Relaxed structures: NbSe2

In NbSe2, every Se atom was replaced by O or S. Each began in the structure of NbSe2, and the atoms and the lattice relaxed within its symmetry.

NbSe2 (P-6m2), relaxed in r2SCAN+D3(BJ) (VASP):
{"group": "P-6m2", "cell": {"a": 3.46, "c": 25.31}, "sites": [["Nb", "1a", 0, 0, 0], ["Nb", "1d", "1/3", "2/3", 0.5], ["Nb", "2g", 0, 0, 0.2482], ["Se", "2g", 0, 0, 0.4344], ["Se", "2h", "1/3", "2/3", 0.0656], ["Se", "2i", "2/3", "1/3", 0.1829], ["Se", "2i", "2/3", "1/3", 0.3141]]}

NbSe2 (P-6m2), relaxed in rev-vdW-DF2 (VASP):
{"group": "P-6m2", "cell": {"a": 3.452, "c": 25.149}, "sites": [["Nb", "1a", 0, 0, 0], ["Nb", "1d", "1/3", "2/3", 0.5], ["Nb", "2g", 0, 0, 0.2478], ["Se", "2g", 0, 0, 0.4331], ["Se", "2h", "1/3", "2/3", 0.0669], ["Se", "2i", "2/3", "1/3", 0.1813], ["Se", "2i", "2/3", "1/3", 0.315]]}

NbO2 (P-6m2), relaxed in r2SCAN+D3(BJ) (VASP):
{"group": "P-6m2", "cell": {"a": 2.959, "c": 19.353}, "sites": [["Nb", "1a", 0, 0, 0], ["Nb", "1d", "1/3", "2/3", 0.5], ["Nb", "2g", 0, 0, 0.2503], ["O", "2g", 0, 0, 0.4397], ["O", "2h", "1/3", "2/3", 0.0603], ["O", "2i", "2/3", "1/3", 0.1899], ["O", "2i", "2/3", "1/3", 0.3105]]}

NbO2 (P-6m2), relaxed in rev-vdW-DF2 (VASP):
{"group": "P-6m2", "cell": {"a": 2.967, "c": 19.53}, "sites": [["Nb", "1a", 0, 0, 0], ["Nb", "1d", "1/3", "2/3", 0.5], ["Nb", "2g", 0, 0, 0.2501], ["O", "2g", 0, 0, 0.4399], ["O", "2h", "1/3", "2/3", 0.0602], ["O", "2i", "2/3", "1/3", 0.1899], ["O", "2i", "2/3", "1/3", 0.3102]]}

NbS2 (P-6m2), relaxed in r2SCAN+D3(BJ) (VASP):
{"group": "P-6m2", "cell": {"a": 3.331, "c": 24.056}, "sites": [["Nb", "1a", 0, 0, 0], ["Nb", "1d", "1/3", "2/3", 0.5], ["Nb", "2g", 0, 0, 0.248], ["S", "2g", 0, 0, 0.4355], ["S", "2h", "1/3", "2/3", 0.0644], ["S", "2i", "2/3", "1/3", 0.1838], ["S", "2i", "2/3", "1/3", 0.3126]]}

NbS2 (P-6m2), relaxed in rev-vdW-DF2 (VASP):
{"group": "P-6m2", "cell": {"a": 3.324, "c": 23.841}, "sites": [["Nb", "1a", 0, 0, 0], ["Nb", "1d", "1/3", "2/3", 0.5], ["Nb", "2g", 0, 0, 0.2476], ["S", "2g", 0, 0, 0.4343], ["S", "2h", "1/3", "2/3", 0.0657], ["S", "2i", "2/3", "1/3", 0.1822], ["S", "2i", "2/3", "1/3", 0.3135]]}

NbS2 (P-6m2), held on the lattice of NbSe2, relaxed in r2SCAN+D3(BJ) (VASP):
{"group": "P-6m2", "cell": {"a": 3.46, "c": 25.306}, "sites": [["Nb", "1a", 0, 0, 0], ["Nb", "1d", "1/3", "2/3", 0.5], ["Nb", "2g", 0, 0, 0.2471], ["S", "2g", 0, 0, 0.44], ["S", "2h", "1/3", "2/3", 0.06], ["S", "2i", "2/3", "1/3", 0.1873], ["S", "2i", "2/3", "1/3", 0.3073]]}

NbS2 (P-6m2), held on the lattice of NbSe2, relaxed in rev-vdW-DF2 (VASP):
{"group": "P-6m2", "cell": {"a": 3.452, "c": 25.145}, "sites": [["Nb", "1a", 0, 0, 0], ["Nb", "1d", "1/3", "2/3", 0.5], ["Nb", "2g", 0, 0, 0.2467], ["S", "2g", 0, 0, 0.439], ["S", "2h", "1/3", "2/3", 0.0609], ["S", "2i", "2/3", "1/3", 0.1859], ["S", "2i", "2/3", "1/3", 0.3078]]}
